Relaxed structures: HfV2

In HfV2, every V atom was replaced by Zn, Mo or Ta. Each began in the structure of HfV2, and the atoms and the lattice relaxed within its symmetry.

HfTa2 (Fd-3m), held on the lattice of HfV2, relaxed in PBEsol (VASP):
{"group": "Fd-3m", "origin": 2, "cell": {"a": 7.215}, "sites": [["Hf", "8b", 0.125, 0.125, 0.625], ["Ta", "16c", 0, 0, 0]]}
